Relaxed structures: WMoTe4

In a sheet of WMoTe4, one Mo atom in 6 was replaced by Sc, Ta or Bi. All runs used one cell of 36 atoms, in which the atoms and the in-plane lattice relaxed.

A sheet of WMoTe4, relaxed in PBE:
36
Lattice="10.4651 6.3411 0 -10.4651 6.3411 0 0 0 17.1607" pbc="T T F"
Te -8.721 6.819 6.501
Te -5.233 6.819 6.501
Te -1.744 6.819 6.501
Te 1.744 6.819 6.501
Te 5.233 6.819 6.501
Te 8.721 6.819 6.501
Te -3.488 3.608 7.104
Te 0 3.608 7.104
Te 3.488 3.608 7.104
Te -3.488 9.949 7.104
Te 0 9.949 7.104
Te 3.488 9.949 7.104
Mo 0 1.118 8.478
Mo -6.977 7.459 8.478
Mo -3.488 7.459 8.478
Mo 0 7.459 8.478
Mo 3.488 7.459 8.478
Mo 6.977 7.459 8.478
W -5.233 5.184 8.68
W -1.744 5.184 8.68
W 1.744 5.184 8.68
W 5.233 5.184 8.68
W -1.744 11.526 8.68
W 1.744 11.526 8.68
Te -1.744 2.702 10.056
Te 1.744 2.702 10.056
Te -5.233 9.043 10.056
Te -1.744 9.043 10.056
Te 1.744 9.043 10.056
Te 5.233 9.043 10.056
Te -6.977 5.817 10.662
Te -3.488 5.817 10.662
Te 0 5.817 10.662
Te 3.488 5.817 10.662
Te 6.977 5.817 10.662
Te 0 12.158 10.662

Sc substituting for Mo in a sheet of WMoTe4, 1 in 6, relaxed in PBE:
36
Lattice="10.4939 6.4197 0 -10.4939 6.4197 0 0 0 17.1607" pbc="T T F"
Te -5.22 6.842 6.492
Te 5.22 6.842 6.492
Te -1.725 6.98 6.537
Te 1.725 6.98 6.537
Te -8.689 6.824 6.564
Te 8.689 6.824 6.564
Te 0 3.94 6.815
Te -3.585 9.979 7.046
Te 3.585 9.979 7.046
Te -3.508 3.613 7.11
Te 3.508 3.613 7.11
Te 0 10.165 7.187
Sc 0 1.634 8.489
Mo -6.866 7.539 8.505
Mo -3.507 7.508 8.479
Mo 3.507 7.508 8.479
Mo 6.866 7.539 8.505
Mo 0 7.586 8.529
W -8.405 5.161 8.623
W 8.405 5.161 8.623
W -5.198 5.21 8.689
W -1.731 5.227 8.654
W 1.731 5.227 8.654
W 5.198 5.21 8.689
Te -5.236 9.138 10.113
Te -1.826 9.141 10.075
Te 1.826 9.141 10.075
Te 5.236 9.138 10.113
Te -1.879 2.77 10.207
Te 1.879 2.77 10.207
Te 0 12.166 10.331
Te 0 5.849 10.644
Te -6.918 5.929 10.698
Te -3.474 5.884 10.654
Te 3.474 5.884 10.654
Te 6.918 5.929 10.698

Ta substituting for Mo in a sheet of WMoTe4, 1 in 6, relaxed in PBE:
36
Lattice="10.4236 6.3688 0 -10.4236 6.3688 0 0 0 17.1607" pbc="T T F"
Te -8.653 6.838 6.464
Te -5.204 6.845 6.496
Te 5.204 6.845 6.496
Te 8.653 6.838 6.464
Te -1.735 6.859 6.505
Te 1.735 6.859 6.505
Te -3.474 3.612 7.103
Te 3.474 3.612 7.103
Te 0 3.656 7.062
Te -3.478 9.984 7.103
Te 0 9.977 7.112
Te 3.478 9.984 7.103
Ta 0 1.136 8.47
Mo -6.924 7.489 8.478
Mo -3.474 7.496 8.481
Mo 0 7.496 8.486
Mo 3.474 7.496 8.481
Mo 6.924 7.489 8.478
W -5.208 5.206 8.678
W -1.746 5.213 8.679
W 1.746 5.213 8.679
W 5.208 5.206 8.678
W -1.746 11.57 8.681
W 1.746 11.57 8.681
Te -1.761 2.733 10.075
Te 1.761 2.733 10.075
Te -5.212 9.09 10.067
Te -1.743 9.092 10.066
Te 1.743 9.092 10.066
Te 5.212 9.09 10.067
Te -6.944 5.843 10.663
Te -3.477 5.85 10.664
Te 0 5.833 10.658
Te 3.477 5.85 10.664
Te 6.944 5.843 10.663
Te 0 12.158 10.693

Bi substituting for Mo in a sheet of WMoTe4, 1 in 6, relaxed in PBE:
36
Lattice="10.6005 6.455 0 -10.6005 6.455 0 0 0 17.1607" pbc="T T F"
Te -8.598 6.781 6.47
Te 8.598 6.781 6.47
Te -5.236 6.867 6.468
Te 5.236 6.867 6.468
Te -1.742 7.028 6.539
Te 1.742 7.028 6.539
Te 0 4.01 6.947
Te -3.541 3.652 7.121
Te 3.541 3.652 7.121
Te -3.629 10.04 7.06
Te 3.629 10.04 7.06
Te 0 10.236 7.17
Mo -6.888 7.569 8.484
Mo -3.562 7.56 8.464
Mo 3.562 7.56 8.464
Mo 6.888 7.569 8.484
Mo 0 7.667 8.523
Bi 0 1.468 8.599
W -8.524 5.195 8.607
W 8.524 5.195 8.607
W -5.289 5.244 8.681
W 5.289 5.244 8.681
W -1.822 5.315 8.673
W 1.822 5.315 8.673
Te -5.273 9.204 10.108
Te -1.863 9.185 10.054
Te 1.863 9.185 10.054
Te 5.273 9.204 10.108
Te -2.052 2.889 10.211
Te 2.052 2.889 10.211
Te 0 11.88 10.48
Te 0 5.915 10.615
Te -7.02 5.982 10.674
Te -3.573 5.967 10.66
Te 3.573 5.967 10.66
Te 7.02 5.982 10.674
